Relaxed structures from a DFT study of C on O's site in WO3 (P21/c)

They can include metastable forms and reference structures, such as a clean host or a free molecule. Learned potentials proposed many of the starting structures, and made any amorphous part.

A periodic cell (CO119W40, charge -2), relaxed in r2SCAN:
160
Lattice="5.0934 -10.3897 7.7434 -10.3788 -5.1948 -7.7494 5.4774 -10.3897 -7.7316" pbc="T T T"
W -3.658 -14.467 -13.809
C -3.692 -14.48 -11.741
O -1.022 -16.55 -11.588
O -6.258 -11.367 -11.582
W -3.743 -14.238 -9.972
W 1.532 -14.18 -9.959
O -0.002 -18.395 -9.937
O -2.602 -17.971 -9.939
O 0.019 -13.187 -9.896
O -5.334 -13.171 -9.825
O -2.574 -12.718 -9.83
O -4.836 -15.819 -9.45
O -2.195 -15.39 -9.459
O -7.522 -10.193 -9.479
W -1.12 -21.993 -9.428
O -2.253 -20.564 -9.447
W -1.064 -16.785 -9.402
O 0.465 -15.803 -9.426
W -6.293 -11.641 -9.402
W -1.149 -11.619 -9.397
O -4.817 -10.569 -9.412
O -2.193 -10.135 -9.413
O 1.503 -19.146 -7.795
O 1.515 -13.969 -7.789
O -3.765 -8.749 -7.785
O -1.172 -22.37 -7.714
O -1.138 -17.206 -7.686
O -6.424 -11.957 -7.663
O -1.09 -11.965 -7.658
O 4.11 -12.037 -7.691
O -6.38 -6.844 -7.708
O -3.768 -13.928 -7.64
O 2.596 -20.959 -6.061
O -0.095 -20.537 -6.073
W 1.44 -19.557 -6.085
O 2.591 -15.784 -6.051
O -0.092 -15.365 -6.065
O 5.19 -15.356 -6.073
W 1.441 -14.384 -6.083
O -2.683 -10.589 -6.058
O -5.364 -10.16 -6.053
O 5.17 -10.204 -6.15
W -3.825 -9.187 -6.083
W 1.457 -9.161 -6.076
O -7.974 -5.444 -6.143
O -2.683 -15.79 -5.986
W -3.838 -14.371 -5.965
O 2.585 -10.587 -6.038
O -0.078 -10.141 -6.032
O 3.014 -23.579 -5.657
O 0.362 -23.134 -5.671
W -1.135 -22.168 -5.551
O 2.983 -18.369 -5.556
O 0.384 -17.954 -5.569
O 0.391 -12.765 -5.565
O 5.649 -12.764 -5.577
W 4.105 -11.79 -5.55
O -7.587 -7.989 -5.568
O -2.304 -7.988 -5.56
O 2.968 -7.975 -5.556
O 0.368 -7.548 -5.589
W -6.419 -6.595 -5.557
O -2.306 -18.387 -5.547
W -1.168 -16.973 -5.534
W 4.135 -16.967 -5.543
O -2.289 -13.169 -5.477
O 2.968 -13.201 -5.534
O -4.919 -12.753 -5.472
W -6.448 -11.774 -5.541
W -1.138 -11.772 -5.541
O -4.89 -7.571 -5.547
W -1.167 -6.569 -5.544
O 1.409 -19.803 -3.923
O 1.389 -14.617 -3.927
O 6.659 -14.582 -3.919
O -3.882 -9.422 -3.93
O 1.403 -9.369 -3.922
O -3.918 -4.211 -3.939
O 4.053 -21.774 -3.844
O -1.187 -16.563 -3.821
O 4.09 -16.549 -3.834
O -3.876 -14.636 -3.824
O 4.076 -11.356 -3.846
O -6.554 -11.326 -3.838
O -1.167 -11.318 -3.834
O -1.22 -6.17 -3.832
W 6.608 -19.452 -2.208
W 1.353 -19.374 -2.217
O -0.167 -18.39 -2.195
O 5.117 -18.377 -2.171
O -2.768 -17.97 -2.214
O 2.505 -17.963 -2.207
O 7.791 -18.012 -2.165
W 1.349 -14.197 -2.218
W 6.625 -14.179 -2.207
O -5.474 -13.158 -2.218
O -0.175 -13.196 -2.189
O 5.083 -13.199 -2.165
O -2.754 -12.752 -2.243
O 2.494 -12.791 -2.205
W -3.959 -9.01 -2.22
W 1.35 -8.972 -2.209
O -0.201 -8.006 -2.176
O -2.798 -7.608 -2.199
O 2.478 -7.562 -2.167
W 1.406 -3.829 -2.211
O -2.769 -2.43 -2.217
W -3.936 -14.122 -2.105
O -0.15 -2.806 -2.145
O 5.555 -20.981 -1.734
O 8.159 -20.615 -1.726
W -1.259 -16.778 -1.669
W 4.034 -16.794 -1.672
O 0.288 -15.8 -1.691
O 5.551 -15.78 -1.683
O -2.381 -15.377 -1.657
O 2.882 -15.384 -1.713
W -1.245 -11.572 -1.693
W 4.019 -11.589 -1.664
O -5.049 -10.59 -1.714
O 0.29 -10.584 -1.699
O -2.414 -10.186 -1.702
O 2.869 -10.184 -1.721
W -1.27 -6.399 -1.673
O 0.244 -5.397 -1.697
O -2.435 -5.015 -1.706
O -5.023 -15.78 -1.633
O 1.326 -13.964 -0.059
O -3.949 -13.864 -0.109
O 1.327 -8.772 -0.053
O 1.34 -3.567 -0.053
O 6.608 -19.17 -0.047
O 3.954 -17.191 0.041
O 6.601 -13.949 -0.042
O -1.297 -11.979 0.015
O -1.333 -6.811 0.039
O 3.95 -11.991 0.053
O 2.394 -15.775 1.695
O 7.676 -15.773 1.694
O -0.282 -15.366 1.661
O 4.992 -15.352 1.68
W 1.249 -14.356 1.656
W 6.538 -14.378 1.664
O 2.401 -10.584 1.706
O -0.278 -10.155 1.668
O 4.994 -10.168 1.749
W 1.251 -9.184 1.658
O 2.388 -5.375 1.708
W 1.252 -3.975 1.653
O 0.199 -12.751 2.145
O 2.783 -13.188 2.179
O 5.469 -12.761 2.168
W -1.367 -11.788 2.176
W 3.942 -11.775 2.209
O 2.786 -7.981 2.176
O 0.19 -7.558 2.155
O 6.479 -14.595 3.813
O 1.201 -9.392 3.795
O 3.895 -11.397 3.927
W 3.873 -11.614 6.076

A periodic cell (CO119W40, charge +6), relaxed in r2SCAN:
160
Lattice="5.0934 -10.3897 7.7434 -10.3788 -5.1948 -7.7494 5.4774 -10.3897 -7.7316" pbc="T T T"
W -3.561 -14.412 -13.825
O -4.699 -12.967 -12.663
C -5.245 -12.634 -11.559
O -6.095 -11.649 -11.617
O -1.063 -16.601 -11.513
O -5.105 -13.161 -10.398
O -2.599 -12.905 -9.994
O 0.082 -18.504 -9.884
W 1.533 -14.199 -9.938
O 0.003 -13.225 -9.946
O -2.557 -17.984 -9.845
O -4.82 -15.636 -9.668
W -1.077 -21.924 -9.648
O 0.472 -15.841 -9.459
O -4.87 -10.637 -9.453
O -2.204 -20.58 -9.375
W -0.882 -17.044 -9.397
W -1.066 -11.633 -9.382
O 0.426 -10.609 -9.412
O -2.278 -10.284 -9.385
O -7.515 -10.16 -9.365
W -3.521 -14.323 -9.33
W -6.437 -11.532 -9.344
O -2.17 -15.434 -9.236
O -1.092 -22.486 -7.761
O 1.421 -13.998 -7.773
O -3.808 -8.798 -7.765
O 1.488 -19.235 -7.741
O -1 -17.285 -7.665
O -3.83 -13.849 -7.656
O -6.371 -12.058 -7.664
O -1.105 -12.071 -7.683
O 4.242 -11.954 -7.657
O -6.321 -6.828 -7.659
O 2.643 -21.034 -6.078
O -2.689 -15.812 -6.071
O 2.58 -15.799 -6.057
W 1.404 -14.371 -6.067
O -2.652 -10.607 -6.077
O 2.651 -10.561 -6.088
W -3.797 -9.218 -6.064
W 1.473 -9.182 -6.077
O -7.968 -5.404 -6.078
W -1.393 -22.023 -6.04
O -0.02 -20.732 -5.976
W 1.552 -19.609 -6.027
O -0.082 -15.419 -5.979
O 5.2 -15.377 -5.965
O -5.35 -10.189 -5.998
O -0.044 -10.202 -6.022
O -5.37 -5.018 -5.99
O 5.285 -10.14 -5.818
W -3.789 -14.464 -5.721
O -2.328 -18.415 -5.59
O 2.974 -18.404 -5.58
O 2.971 -13.198 -5.62
W -6.439 -11.795 -5.59
O -7.594 -7.979 -5.591
O -2.291 -8.001 -5.557
O 3.029 -7.984 -5.59
O 2.904 -23.604 -5.455
O 0.365 -18.07 -5.481
W -1.113 -17.055 -5.505
W 4.066 -16.887 -5.512
O -2.315 -13.178 -5.535
O -4.942 -12.77 -5.474
O 0.369 -12.802 -5.504
O 5.646 -12.773 -5.491
W -1.136 -11.768 -5.505
W 4.106 -11.799 -5.509
O 0.407 -7.581 -5.507
W -6.375 -6.639 -5.485
W -1.127 -6.612 -5.494
O -4.882 -7.627 -5.44
O 1.461 -19.846 -3.888
O -3.776 -14.678 -3.868
O 1.508 -14.598 -3.881
O 6.746 -14.58 -3.87
O -3.761 -9.496 -3.875
O 1.453 -9.41 -3.901
O -3.817 -4.214 -3.909
O 4.06 -21.763 -3.801
O -1.266 -16.619 -3.813
O 3.993 -16.558 -3.801
O -1.216 -11.381 -3.798
O 3.938 -11.399 -3.806
O -6.557 -11.333 -3.817
O -1.227 -6.183 -3.796
W 1.367 -19.41 -2.182
W 6.628 -19.406 -2.196
O -0.168 -18.415 -2.173
O 5.111 -18.387 -2.194
O 7.8 -18.013 -2.174
W 1.414 -14.286 -2.167
W 6.603 -14.153 -2.177
O -5.416 -13.22 -2.225
O -0.125 -13.216 -2.193
O 5.135 -13.122 -2.207
W -3.726 -9.125 -2.169
W 1.342 -8.984 -2.21
O -0.144 -7.974 -2.203
O 2.591 -7.614 -2.169
W 1.281 -3.75 -2.202
O -0.219 -2.773 -2.246
O -2.793 -17.988 -2.107
O 2.523 -18.026 -2.116
W -3.92 -14.202 -2.085
O -2.75 -12.832 -2.115
O -2.741 -7.63 -2.148
O -2.789 -2.41 -2.107
O 2.539 -12.793 -2.045
O -5.021 -15.796 -1.729
O 0.276 -15.803 -1.734
O 5.559 -15.775 -1.691
W 3.964 -11.569 -1.688
O -5.007 -10.656 -1.718
O 0.302 -10.596 -1.661
O 0.29 -5.379 -1.691
O 8.128 -20.583 -1.612
W -1.249 -16.834 -1.626
W 4.072 -16.827 -1.621
O -2.41 -15.421 -1.6
O 2.886 -15.418 -1.629
W -1.13 -11.711 -1.632
O -2.356 -10.259 -1.622
O 2.86 -10.158 -1.62
W -1.244 -6.365 -1.639
O -2.422 -5.008 -1.641
O 6.568 -19.141 -0.032
O 1.267 -14.014 -0.02
O -4.058 -13.914 -0.03
O 6.498 -13.907 -0.013
O 4.092 -11.874 0.035
O 1.242 -8.693 -0.025
O 1.231 -3.561 -0.029
O 4.047 -17.213 0.083
O -1.245 -12.104 0.069
O -1.268 -6.802 0.061
O 7.617 -15.769 1.634
O 2.37 -10.528 1.647
O 2.435 -15.8 1.684
W 1.269 -14.438 1.683
W 6.343 -14.123 1.722
O -0.284 -10.205 1.702
W 1.134 -9.063 1.678
O 2.416 -5.365 1.668
W 1.261 -3.966 1.677
O 5.001 -15.335 1.761
O 5.024 -10.119 1.795
O 2.77 -13.156 2.136
O 0.161 -12.823 2.242
O 5.413 -12.658 2.205
W -1.317 -11.81 2.247
W 3.729 -11.64 2.2
O 2.759 -7.965 2.179
O 0.142 -7.568 2.237
O 6.525 -14.561 3.836
O 1.221 -9.432 3.833
O 3.746 -11.308 3.916
W 3.803 -11.576 6.109

A periodic cell (CO119W40, charge +5, atomic moments summing to 1 μB), relaxed in r2SCAN:
160
Lattice="5.0934 -10.3897 7.7434 -10.3788 -5.1948 -7.7494 5.4774 -10.3897 -7.7316" pbc="T T T"
W -3.548 -14.393 -13.843
O -4.752 -12.948 -12.698
C -5.281 -12.63 -11.582
O -6.13 -11.647 -11.612
O -1.093 -16.586 -11.529
O -5.124 -13.177 -10.429
O -0.021 -13.215 -9.96
O -2.632 -12.88 -9.984
O 0.052 -18.491 -9.907
O -2.595 -17.963 -9.854
W 1.506 -14.187 -9.943
W -1.115 -21.911 -9.672
O -4.851 -15.64 -9.669
O 0.452 -15.831 -9.475
O -4.884 -10.644 -9.461
O -2.228 -20.56 -9.378
W -0.907 -17.033 -9.418
W -3.558 -14.315 -9.35
W -1.099 -11.622 -9.391
W -6.461 -11.525 -9.364
O -2.293 -10.262 -9.38
O -7.524 -10.144 -9.38
O -2.195 -15.415 -9.273
O -1.115 -22.493 -7.788
O 1.461 -19.234 -7.76
O 1.383 -13.971 -7.787
O -3.843 -8.787 -7.771
O -1.029 -17.269 -7.69
O -3.869 -13.857 -7.675
O -6.395 -12.053 -7.68
O -1.131 -12.062 -7.692
O 4.222 -11.94 -7.672
O -6.33 -6.838 -7.681
W -1.388 -22.001 -6.07
O 2.62 -21.029 -6.077
O -2.7 -15.79 -6.082
O 2.564 -15.769 -6.067
W 1.378 -14.306 -6.074
O -2.666 -10.59 -6.086
O 2.647 -10.536 -6.096
W -3.802 -9.162 -6.067
W 1.463 -9.135 -6.079
O -7.968 -5.405 -6.132
O -0.04 -20.743 -5.989
W 1.553 -19.552 -6.035
O -0.079 -15.435 -5.979
O 5.208 -15.382 -5.958
O -5.345 -10.211 -6
O -0.036 -10.217 -6.012
O -5.362 -5.041 -5.993
O 5.298 -10.145 -5.78
W -3.802 -14.426 -5.718
O -2.377 -18.385 -5.621
O 2.929 -18.38 -5.61
O 2.936 -13.169 -5.64
W -6.461 -11.747 -5.619
O -7.618 -7.962 -5.621
O -2.327 -7.988 -5.582
O 2.989 -7.964 -5.597
O 2.858 -23.609 -5.46
O 0.303 -18.092 -5.509
W -1.14 -17.007 -5.526
W 4.037 -16.806 -5.528
O -2.349 -13.169 -5.542
O -4.992 -12.799 -5.487
O 0.313 -12.817 -5.513
O 5.599 -12.788 -5.512
W 4.08 -11.751 -5.517
W -1.178 -11.713 -5.516
O 0.35 -7.6 -5.514
W -6.386 -6.592 -5.507
W -1.156 -6.557 -5.508
O -4.927 -7.641 -5.448
O 1.442 -19.839 -3.898
O -3.796 -14.685 -3.869
O 1.496 -14.591 -3.891
O 6.733 -14.566 -3.876
O -3.778 -9.483 -3.882
O 1.439 -9.407 -3.898
O -3.833 -4.207 -3.91
O 4.027 -21.753 -3.801
O -1.296 -16.615 -3.823
O 3.958 -16.535 -3.806
O -1.256 -11.363 -3.802
O 3.904 -11.392 -3.807
O -6.587 -11.326 -3.828
O -1.264 -6.167 -3.803
O -5.456 -13.22 -2.253
O -0.245 -2.771 -2.261
W 1.339 -19.399 -2.197
W 6.6 -19.403 -2.201
O -0.199 -18.421 -2.195
O 5.08 -18.383 -2.215
O 7.761 -17.994 -2.176
W 1.389 -14.296 -2.176
W 6.573 -14.138 -2.185
O -0.155 -13.216 -2.209
O 5.096 -13.122 -2.225
W -3.748 -9.125 -2.17
W 1.314 -8.979 -2.209
O -0.172 -7.97 -2.218
O 2.559 -7.603 -2.172
W 1.251 -3.75 -2.217
O -2.825 -17.977 -2.117
O 2.487 -18.009 -2.13
W -3.962 -14.191 -2.095
O -2.785 -12.826 -2.134
O 2.502 -12.785 -2.051
O -2.77 -7.62 -2.146
O -2.813 -2.394 -2.115
O 0.256 -15.807 -1.76
O 5.5 -20.993 -1.684
O -5.035 -15.798 -1.737
O 5.536 -15.771 -1.701
W 3.927 -11.57 -1.69
O -5.036 -10.649 -1.736
O 0.27 -10.594 -1.664
O 0.27 -5.38 -1.709
O 8.114 -20.562 -1.617
W -1.287 -16.827 -1.642
W 4.049 -16.824 -1.639
O -2.426 -15.41 -1.591
O 2.865 -15.404 -1.634
W -1.154 -11.719 -1.644
O -2.384 -10.254 -1.633
O 2.832 -10.151 -1.613
W -1.275 -6.36 -1.647
O -2.44 -4.994 -1.638
O 6.531 -19.127 -0.041
O 1.236 -14.005 -0.035
O -4.092 -13.899 -0.049
O 6.457 -13.894 -0.036
O 4.064 -11.883 0.027
O 1.206 -8.678 -0.036
O 1.212 -3.56 -0.046
O 4.017 -17.215 0.062
O -1.281 -12.107 0.055
O -1.289 -6.788 0.052
O 7.615 -15.748 1.593
O 2.349 -10.525 1.638
O 2.417 -15.784 1.681
W 1.267 -14.38 1.677
W 6.347 -14.109 1.703
O -0.278 -10.232 1.721
W 1.134 -9.005 1.679
O 2.407 -5.353 1.665
W 1.266 -3.911 1.67
O 5.001 -15.362 1.753
O 5.021 -10.15 1.796
O 2.734 -13.145 2.119
O 0.098 -12.854 2.227
O 5.359 -12.696 2.199
W -1.336 -11.742 2.234
W 3.712 -11.6 2.192
O 2.717 -7.948 2.155
O 0.071 -7.594 2.226
O 6.512 -14.563 3.826
O 1.213 -9.423 3.83
O 3.72 -11.295 3.916
W 3.776 -11.567 6.094

A periodic cell (CO47W16, charge +6), relaxed in HSE06:
64
Lattice="0 -10.3897 0 10.5708 0 0.0118 5.0934 -5.1948 7.7434" pbc="T T T"
O 9.329 -1.556 0.034
O 6.447 -3.452 0.095
O 4.173 -1.686 0.114
O 7.69 -5.341 1.528
O 2.418 -10.511 1.555
W 6.6 -9.254 1.637
W 1.266 -9.139 1.584
W 1.328 -4.046 1.646
O 7.772 -10.59 1.696
W 9.001 -6.433 1.702
O 2.555 -5.335 1.677
O 5.042 -10.269 1.8
O 10.408 -5.199 1.799
O 10.419 -10.208 1.881
O 5.121 -4.997 1.895
O 8.072 -7.956 1.985
O 2.668 -7.965 2.102
O 5.418 -7.676 2.13
W 6.405 -3.778 2.054
O 8.039 -2.821 2.092
O 2.745 -2.701 2.068
O 10.721 -2.492 2.14
W 9.277 -11.831 2.19
W 3.803 -11.648 2.204
W 3.98 -6.637 2.205
O 5.389 -2.379 2.426
O 10.756 -7.838 2.809
O 6.598 -9.331 3.804
O 9.334 -6.561 3.803
O 11.843 -4.187 3.823
O 9.13 -11.518 3.89
O 3.63 -11.317 3.931
C 10.205 -7.481 3.899
O 3.883 -6.297 3.893
O 6.739 -4.277 3.879
O 10.432 -7.915 5.07
O 5.045 -13.187 5.394
W 6.429 -9.066 5.504
W 11.676 -3.913 5.524
O 10.329 -13.121 5.556
O 5.05 -7.946 5.557
O 12.964 -7.774 5.577
W 6.561 -3.877 5.626
O 7.726 -12.938 5.715
O 12.995 -12.886 5.677
O 10.652 -10.381 5.745
O 7.791 -7.73 5.698
O 5.276 -10.598 5.84
W 3.917 -11.829 5.865
O 10.531 -5.412 5.899
W 9.191 -11.558 6.032
O 7.913 -10.326 6.002
O 5.339 -5.344 5.985
O 13.186 -5.126 6.002
W 14.428 -6.407 6.072
W 11.96 -9.115 6.197
W 9.045 -6.465 6.2
O 13.238 -10.298 6.339
O 7.905 -5.104 6.286
O 11.635 -14.143 7.676
O 6.186 -13.882 7.675
O 14.561 -12.096 7.73
O 9.28 -11.833 7.736
O 6.345 -8.943 7.691

A periodic cell (CO47W16, charge +5, net moment 1 μB), relaxed in HSE06:
64
Lattice="0 -10.3897 0 10.5708 0 0.0118 5.0934 -5.1948 7.7434" pbc="T T T"
O 4.146 -6.69 0.013
O 6.439 -3.451 0.065
O 4.175 -1.679 0.077
O 9.343 -1.544 0.051
O 7.721 -5.337 1.502
O 2.436 -10.513 1.55
W 1.29 -9.182 1.597
W 6.634 -9.22 1.65
W 9.051 -6.447 1.644
O 7.779 -10.582 1.703
O 2.547 -5.344 1.681
W 1.343 -4.025 1.658
O 5.061 -10.259 1.787
O 10.42 -5.202 1.828
O 10.42 -10.218 1.929
O 5.129 -5.049 1.859
O 8.062 -7.949 2.021
O 2.74 -2.705 2.029
W 3.916 -11.71 2.114
W 6.453 -3.877 2.064
O 8.04 -2.813 2.077
W 9.265 -11.834 2.211
O 2.644 -7.968 2.167
O 5.396 -7.692 2.154
W 3.959 -6.647 2.223
O 10.706 -2.506 2.163
O 5.392 -2.425 2.372
O 10.71 -7.813 2.774
O 6.595 -9.346 3.819
O 9.332 -6.558 3.849
O 11.867 -4.171 3.831
O 9.109 -11.528 3.913
O 3.7 -11.384 3.894
C 10.194 -7.484 3.888
O 3.881 -6.275 3.907
O 6.675 -4.234 3.879
O 10.451 -7.962 5.037
O 5.023 -13.168 5.411
W 6.448 -9.044 5.516
W 11.699 -3.884 5.533
O 10.308 -13.141 5.568
O 5.052 -7.938 5.562
O 12.969 -7.74 5.603
O 7.702 -12.927 5.726
O 12.964 -12.867 5.685
W 3.882 -11.738 5.746
O 7.795 -7.728 5.681
W 6.49 -3.835 5.657
O 10.628 -10.411 5.798
O 5.27 -10.569 5.867
O 10.571 -5.425 5.895
O 7.904 -10.325 6.032
O 5.353 -5.357 5.996
O 13.206 -5.103 6.026
W 9.164 -11.582 6.054
W 14.423 -6.407 6.089
W 11.922 -9.09 6.174
W 9.051 -6.421 6.156
O 13.215 -10.272 6.292
O 7.929 -5.088 6.252
O 11.646 -14.125 7.687
O 6.192 -13.901 7.692
O 14.531 -12.083 7.72
O 6.339 -8.93 7.701

A periodic cell (CO47W16, charge +4), relaxed in HSE06:
64
Lattice="0 -10.3897 0 10.5708 0 0.0118 5.0934 -5.1948 7.7434" pbc="T T T"
O 4.086 -6.733 0.009
O 9.389 -1.507 0.045
O 9.468 -6.832 0.051
O 2.461 -10.497 1.519
W 1.294 -9.173 1.556
W 6.609 -9.238 1.645
O 7.69 -5.31 1.555
O 7.781 -10.577 1.696
O 2.574 -5.325 1.673
W 1.307 -4.066 1.659
O 5.072 -10.234 1.802
O 5.105 -5.021 1.829
W 6.413 -3.808 1.781
O 10.432 -10.244 1.853
O 10.475 -5.29 1.86
O 8.1 -7.962 2.023
O 8.02 -2.787 2.01
O 2.73 -2.703 1.995
O 2.641 -7.944 2.118
O 5.42 -7.652 2.134
W 9.268 -11.827 2.186
W 3.858 -11.701 2.175
W 3.966 -6.632 2.207
W 8.948 -6.375 2.174
O 10.689 -2.538 2.155
O 5.411 -2.388 2.275
O 10.775 -8.011 3.034
O 6.606 -9.308 3.82
O 6.672 -4.203 3.781
O 11.917 -4.126 3.824
O 9.127 -11.503 3.885
O 3.715 -11.411 3.867
O 3.865 -6.295 3.901
O 8.851 -6.101 3.882
C 10.922 -8.334 4.25
O 10.232 -7.912 5.22
O 4.963 -13.246 5.427
W 6.45 -9.009 5.521
W 6.513 -3.855 5.488
W 11.74 -3.815 5.526
O 10.266 -13.167 5.555
O 7.635 -12.852 5.635
O 4.972 -7.996 5.566
O 12.943 -12.828 5.715
O 12.952 -7.682 5.717
O 7.666 -7.645 5.713
O 10.592 -5.397 5.848
O 5.335 -10.635 5.882
O 10.654 -10.524 5.874
O 5.408 -5.383 5.932
W 9.124 -11.61 6.048
O 7.945 -10.272 6.016
O 13.295 -10.275 6.041
W 11.949 -9.145 5.952
O 13.252 -5.069 6.015
W 14.544 -11.799 6.076
W 14.457 -6.382 6.079
W 9.059 -6.342 6.074
O 7.93 -4.974 6.215
O 11.642 -14.124 7.681
O 6.193 -13.885 7.667
O 6.296 -8.961 7.699
O 11.452 -8.704 7.704
O 9.249 -6.777 7.741

A periodic cell (CO47W16, charge -1, net moment 1 μB), relaxed in HSE06:
64
Lattice="0 -10.3897 0 10.5708 0 0.0118 5.0934 -5.1948 7.7434" pbc="T T T"
O 9.213 -6.657 0.045
O 4.201 -6.63 0.005
O 3.897 -1.448 0.12
O 9.519 -1.417 0.071
W 1.334 -9.203 1.64
W 6.503 -3.867 1.647
O 7.77 -10.587 1.713
W 6.625 -9.159 1.677
O 2.488 -5.427 1.713
W 1.361 -3.979 1.699
O 2.412 -10.63 1.751
O 5.107 -10.228 1.779
O 7.684 -5.405 1.843
O 10.421 -5.184 1.806
O 8.06 -2.818 1.815
O 2.809 -8.052 1.863
O 10.418 -10.276 1.999
O 5.072 -5.046 1.957
O 8.161 -8.009 2.109
O 5.48 -7.655 2.133
O 2.789 -2.812 2.14
O 5.441 -2.417 2.055
W 9.251 -11.793 2.155
W 3.942 -11.71 2.18
W 3.988 -6.571 2.159
W 9.087 -6.417 2.236
O 10.691 -2.552 2.175
O 10.858 -7.784 2.662
C 11.347 -8.403 3.733
O 6.579 -9.357 3.834
O 6.626 -3.958 3.817
O 8.96 -11.683 3.87
O 3.913 -11.431 3.894
O 3.755 -6.454 3.879
O 11.852 -4.237 3.853
O 9.111 -6.202 3.962
W 11.605 -8.901 5.464
W 6.371 -3.777 5.531
O 10.239 -13.247 5.628
O 4.892 -13.108 5.572
O 12.875 -12.787 5.595
O 10.549 -10.594 5.613
W 6.62 -9.099 5.558
O 7.564 -7.578 5.649
W 11.908 -3.916 5.57
O 4.961 -8.031 5.653
O 7.574 -12.81 5.835
O 13.173 -10.193 5.789
O 5.295 -5.345 5.754
O 10.073 -7.927 5.863
O 12.919 -7.539 5.889
W 9.243 -11.768 5.997
O 5.297 -10.536 6.005
O 7.955 -10.244 5.972
O 10.588 -5.352 6.048
O 13.267 -5.015 6.007
W 14.359 -11.52 6.058
W 14.485 -6.601 6.062
W 9.086 -6.341 6.138
O 7.862 -4.991 6.053
O 6.112 -14.07 7.708
O 11.729 -14.037 7.708
O 11.519 -9.06 7.669
O 6.424 -8.883 7.731

A periodic cell (CO47W16, charge -2), relaxed in HSE06:
64
Lattice="0 -10.3897 0 10.5708 0 0.0118 5.0934 -5.1948 7.7434" pbc="T T T"
O 3.983 -6.754 0.042
O 9.235 -6.768 0.047
O 6.602 -3.574 0.101
O 4.001 -1.571 0.081
O 9.248 -1.595 0.082
O 10.293 -10.217 1.636
O 2.427 -10.598 1.653
O 7.708 -10.559 1.739
O 5.041 -10.193 1.726
W 1.233 -9.257 1.657
W 6.534 -9.175 1.683
O 2.43 -5.351 1.724
O 5.024 -5.012 1.742
O 10.326 -4.989 1.717
W 1.248 -3.987 1.67
O 7.731 -5.373 1.77
W 6.527 -4.011 1.762
O 2.798 -7.976 2.045
O 10.732 -7.573 2.04
W 3.937 -11.794 2.192
W 9.205 -11.799 2.204
O 8.059 -7.986 2.171
O 5.468 -7.59 2.151
W 3.921 -6.609 2.184
W 9.224 -6.605 2.194
O 2.772 -2.78 2.163
O 8.065 -2.78 2.234
O 5.451 -2.394 2.222
O 10.743 -2.393 2.161
O 6.487 -9.359 3.832
C 11.796 -9.253 3.754
O 11.783 -4.179 3.841
O 3.858 -11.377 3.885
O 9.186 -11.372 3.894
O 3.847 -6.246 3.889
O 9.227 -6.23 3.899
O 6.49 -4.196 3.885
W 6.447 -8.98 5.542
W 11.749 -9.049 5.502
W 11.747 -3.794 5.547
O 4.937 -13.167 5.584
O 10.231 -13.178 5.603
O 7.645 -12.832 5.555
O 12.901 -12.807 5.581
O 4.938 -7.987 5.617
O 7.601 -7.621 5.601
W 6.461 -3.835 5.623
O 10.157 -7.955 5.665
O 12.931 -7.548 5.654
O 5.343 -10.57 6.033
O 10.586 -10.593 5.995
O 13.251 -10.254 6.002
O 7.916 -10.235 6.015
O 5.287 -5.387 6.004
O 7.93 -5.082 6.01
W 9.109 -11.602 6.068
W 14.434 -11.604 6.079
W 9.191 -6.449 6.09
W 14.334 -6.434 6.101
O 10.629 -5.352 6.051
O 13.219 -4.986 6.063
O 6.429 -13.952 7.633
O 11.69 -13.991 7.722
O 6.411 -8.807 7.709

A periodic cell (CO47W16), relaxed in HSE06:
64
Lattice="0 -10.3897 0 10.5708 0 0.0118 5.0934 -5.1948 7.7434" pbc="T T T"
O 9.213 -6.725 0.048
O 3.848 -6.811 0.1
O 3.89 -1.491 0.07
O 9.226 -1.478 0.079
O 5.031 -4.968 1.58
W 6.572 -3.99 1.602
O 5.175 -10.223 1.702
W 6.555 -9.087 1.689
W 1.502 -9.011 1.691
O 10.319 -4.938 1.688
W 1.222 -3.903 1.665
O 2.546 -10.475 1.816
O 7.937 -10.431 1.792
O 7.733 -5.356 1.774
O 2.433 -5.308 1.787
O 10.808 -7.54 2.018
O 5.511 -2.404 2.003
O 5.473 -7.546 2.086
O 8.076 -2.808 2.143
O 10.76 -2.272 2.057
W 3.981 -11.805 2.159
W 9.128 -11.803 2.249
O 2.847 -7.914 2.241
O 8.091 -7.923 2.181
W 9.266 -6.564 2.17
W 3.976 -6.424 2.167
O 2.783 -2.75 2.156
O 10.657 -10.009 2.661
C 11.216 -9.599 3.778
O 6.476 -9.343 3.811
O 6.405 -4.165 3.753
O 11.682 -4.108 3.807
O 4.031 -11.495 3.87
O 9.284 -6.241 3.879
O 3.961 -6.135 3.868
O 9.084 -11.574 3.969
W 11.691 -9.135 5.473
W 6.444 -8.988 5.523
O 12.944 -7.677 5.474
W 6.426 -3.927 5.483
W 11.716 -3.791 5.526
O 7.564 -12.897 5.635
O 12.913 -12.864 5.558
O 4.93 -7.995 5.633
O 7.61 -7.641 5.56
O 4.928 -13.224 5.66
O 10.206 -13.179 5.694
O 13.212 -10.348 5.831
O 10.175 -7.947 5.752
O 7.862 -5.1 5.896
O 5.324 -10.564 6.031
O 7.872 -10.271 6.006
O 5.244 -5.406 5.968
O 13.139 -5.084 5.965
W 9.035 -11.653 6.126
W 14.455 -11.638 6.06
O 10.501 -10.604 6.122
W 9.172 -6.46 6.075
W 14.302 -6.47 6.071
O 10.573 -5.332 6.055
O 6.37 -14.156 7.723
O 11.768 -14.003 7.725
O 11.818 -8.871 7.654
O 6.442 -8.801 7.703
